Relaxed structures: C12H12Br4CuN2

Hydrostatic pressure was applied to C12H12Br4CuN2. The atoms and the lattice relaxed at each pressure.

C12H12Br4CuN2 (P-1), at 2 GPa, relaxed in r2SCAN+D3(BJ):
{"group": "P-1", "cell": {"a": 6.357, "b": 7.41, "c": 8.068, "alpha": 71.9, "beta": 71.84, "gamma": 77.17}, "sites": [["Br", "2i", 0.2243, 0.7894, 0.4847], ["Br", "2i", 0.4114, 0.4471, 0.2524], ["C", "2i", 0.038, 0.4096, 0.0391], ["C", "2i", 0.1305, 0.2622, 0.9448], ["C", "2i", 0.1368, 0.2871, 0.7637], ["C", "2i", 0.2138, 0.0821, 0.041], ["C", "2i", 0.2235, 0.1359, 0.6873], ["C", "2i", 0.2977, 0.9353, 0.9588], ["Cu", "1h", 0.5, 0.5, 0.5], ["H", "2i", 0.0302, 0.3656, 0.1817], ["H", "2i", 0.0675, 0.4199, 0.684], ["H", "2i", 0.2092, 0.0558, 0.1816], ["H", "2i", 0.231, 0.1439, 0.55], ["H", "2i", 0.3608, 0.7919, 0.0261], ["H", "2i", 0.3618, 0.8535, 0.7273], ["N", "2i", 0.3006, 0.9665, 0.7854]]}

C12H12Br4CuN2 (P-1), at 2 GPa, relaxed in rVV10:
{"group": "P-1", "cell": {"a": 6.403, "b": 7.489, "c": 8.171, "alpha": 70.91, "beta": 70.96, "gamma": 75.84}, "sites": [["Br", "2i", 0.2168, 0.7971, 0.4868], ["Br", "2i", 0.4109, 0.4522, 0.2513], ["C", "2i", 0.0411, 0.4089, 0.0378], ["C", "2i", 0.1315, 0.2621, 0.9434], ["C", "2i", 0.1351, 0.2903, 0.7629], ["C", "2i", 0.217, 0.0793, 0.0379], ["C", "2i", 0.2216, 0.1402, 0.6852], ["C", "2i", 0.3009, 0.9335, 0.9548], ["Cu", "1h", 0.5, 0.5, 0.5], ["H", "2i", 0.04, 0.3632, 0.1792], ["H", "2i", 0.064, 0.4254, 0.6847], ["H", "2i", 0.2144, 0.0498, 0.1782], ["H", "2i", 0.2271, 0.1513, 0.5482], ["H", "2i", 0.3623, 0.8551, 0.723], ["H", "2i", 0.3658, 0.7883, 0.0212], ["N", "2i", 0.3014, 0.9679, 0.7817]]}

C12H12Br4CuN2 (P-1), at 2 GPa, relaxed in HSE06+D3(BJ):
{"group": "P-1", "cell": {"a": 6.363, "b": 7.4, "c": 8.174, "alpha": 70.76, "beta": 71.18, "gamma": 74.88}, "sites": [["Br", "2i", 0.2146, 0.798, 0.4896], ["Br", "2i", 0.4068, 0.4526, 0.2584], ["C", "2i", 0.0404, 0.408, 0.038], ["C", "2i", 0.1325, 0.2594, 0.9439], ["C", "2i", 0.1371, 0.2898, 0.7646], ["C", "2i", 0.2171, 0.0741, 0.0379], ["C", "2i", 0.2243, 0.1387, 0.6874], ["C", "2i", 0.3021, 0.928, 0.9543], ["Cu", "1h", 0.5, 0.5, 0.5], ["H", "2i", 0.0373, 0.3611, 0.1788], ["H", "2i", 0.0677, 0.4278, 0.6862], ["H", "2i", 0.2133, 0.0425, 0.1777], ["H", "2i", 0.2302, 0.1511, 0.551], ["H", "2i", 0.3656, 0.8511, 0.7246], ["H", "2i", 0.3674, 0.7807, 0.0201], ["N", "2i", 0.3036, 0.9644, 0.783]]}

C12H12Br4CuN2 (P-1), at 4 GPa, relaxed in r2SCAN+D3(BJ):
{"group": "P-1", "cell": {"a": 6.107, "b": 7.352, "c": 7.869, "alpha": 72.8, "beta": 72.55, "gamma": 78.32}, "sites": [["Br", "2i", 0.2173, 0.7884, 0.4842], ["Br", "2i", 0.4039, 0.4451, 0.2496], ["C", "2i", 0.0308, 0.409, 0.0425], ["C", "2i", 0.1309, 0.2606, 0.9481], ["C", "2i", 0.1461, 0.2833, 0.7617], ["C", "2i", 0.209, 0.0816, 0.0501], ["C", "2i", 0.2374, 0.1301, 0.686], ["C", "2i", 0.297, 0.9327, 0.9683], ["Cu", "1h", 0.5, 0.5, 0.5], ["H", "2i", 0.0037, 0.365, 0.1902], ["H", "2i", 0.0769, 0.4146, 0.6786], ["H", "2i", 0.1968, 0.0585, 0.1945], ["H", "2i", 0.251, 0.1355, 0.545], ["H", "2i", 0.3561, 0.7894, 0.0395], ["H", "2i", 0.3737, 0.8466, 0.7322], ["N", "2i", 0.3092, 0.9616, 0.7896]]}

C12H12Br4CuN2 (P-1), at 4 GPa, relaxed in rVV10:
{"group": "P-1", "cell": {"a": 6.224, "b": 7.445, "c": 7.997, "alpha": 71.02, "beta": 69.93, "gamma": 76.4}, "sites": [["Br", "2i", 0.2131, 0.7966, 0.4857], ["Br", "2i", 0.4102, 0.453, 0.247], ["C", "2i", 0.0418, 0.4093, 0.0386], ["C", "2i", 0.1332, 0.2621, 0.9421], ["C", "2i", 0.1386, 0.2888, 0.7577], ["C", "2i", 0.2178, 0.08, 0.0393], ["C", "2i", 0.2265, 0.1372, 0.6793], ["C", "2i", 0.3021, 0.9325, 0.9557], ["Cu", "1h", 0.5, 0.5, 0.5], ["H", "2i", 0.0408, 0.3648, 0.1826], ["H", "2i", 0.0656, 0.4229, 0.6782], ["H", "2i", 0.2132, 0.0525, 0.1826], ["H", "2i", 0.234, 0.1468, 0.5393], ["H", "2i", 0.3654, 0.8513, 0.7197], ["H", "2i", 0.3656, 0.7873, 0.0242], ["N", "2i", 0.305, 0.9655, 0.7787]]}

C12H12Br4CuN2 (P-1), at 4 GPa, relaxed in HSE06+D3(BJ):
{"group": "P-1", "cell": {"a": 6.103, "b": 7.367, "c": 7.906, "alpha": 72.1, "beta": 71.9, "gamma": 76.43}, "sites": [["Br", "2i", 0.2098, 0.7943, 0.4884], ["Br", "2i", 0.4012, 0.45, 0.2526], ["C", "2i", 0.0329, 0.4085, 0.0419], ["C", "2i", 0.1318, 0.2587, 0.9472], ["C", "2i", 0.1464, 0.284, 0.7616], ["C", "2i", 0.2105, 0.077, 0.0481], ["C", "2i", 0.2392, 0.1308, 0.6852], ["C", "2i", 0.2997, 0.9283, 0.9653], ["Cu", "1h", 0.5, 0.5, 0.5], ["H", "2i", 0.0109, 0.3638, 0.1889], ["H", "2i", 0.0774, 0.4185, 0.6789], ["H", "2i", 0.1983, 0.0508, 0.1926], ["H", "2i", 0.2526, 0.139, 0.5441], ["H", "2i", 0.3601, 0.7829, 0.0361], ["H", "2i", 0.377, 0.8444, 0.73], ["N", "2i", 0.3121, 0.9599, 0.7876]]}

C12H12Br4CuN2 (P-1), at 8 GPa, relaxed in r2SCAN+D3(BJ):
{"group": "P-1", "cell": {"a": 5.985, "b": 7.292, "c": 7.711, "alpha": 71.46, "beta": 68.3, "gamma": 77.7}, "sites": [["Br", "2i", 0.2131, 0.7903, 0.482], ["Br", "2i", 0.4113, 0.4516, 0.2439], ["C", "2i", 0.044, 0.4104, 0.0391], ["C", "2i", 0.1363, 0.2619, 0.9395], ["C", "2i", 0.1418, 0.2857, 0.7504], ["C", "2i", 0.2202, 0.0812, 0.0396], ["C", "2i", 0.2305, 0.131, 0.6712], ["C", "2i", 0.303, 0.9307, 0.9551], ["Cu", "1h", 0.5, 0.5, 0.5], ["H", "2i", 0.0476, 0.3693, 0.1852], ["H", "2i", 0.0658, 0.4178, 0.6698], ["H", "2i", 0.2137, 0.0583, 0.1866], ["H", "2i", 0.2394, 0.1366, 0.5279], ["H", "2i", 0.3643, 0.7855, 0.0262], ["H", "2i", 0.3648, 0.8441, 0.7147], ["N", "2i", 0.307, 0.9607, 0.7738]]}

C12H12Br4CuN2 (P-1), at 8 GPa, relaxed in rVV10:
{"group": "P-1", "cell": {"a": 6.034, "b": 7.348, "c": 7.799, "alpha": 70.75, "beta": 67.67, "gamma": 76.95}, "sites": [["Br", "2i", 0.2073, 0.7948, 0.4849], ["Br", "2i", 0.4123, 0.4555, 0.2414], ["C", "2i", 0.0463, 0.4099, 0.0378], ["C", "2i", 0.1367, 0.2617, 0.9384], ["C", "2i", 0.1402, 0.2875, 0.7501], ["C", "2i", 0.223, 0.0796, 0.037], ["C", "2i", 0.2292, 0.1337, 0.6698], ["C", "2i", 0.3066, 0.9298, 0.9519], ["Cu", "1h", 0.5, 0.5, 0.5], ["H", "2i", 0.0544, 0.3676, 0.1824], ["H", "2i", 0.0614, 0.4207, 0.6713], ["H", "2i", 0.218, 0.0542, 0.1836], ["H", "2i", 0.2367, 0.1417, 0.5269], ["H", "2i", 0.3671, 0.8456, 0.7113], ["H", "2i", 0.37, 0.7837, 0.022], ["N", "2i", 0.3087, 0.9617, 0.771]]}
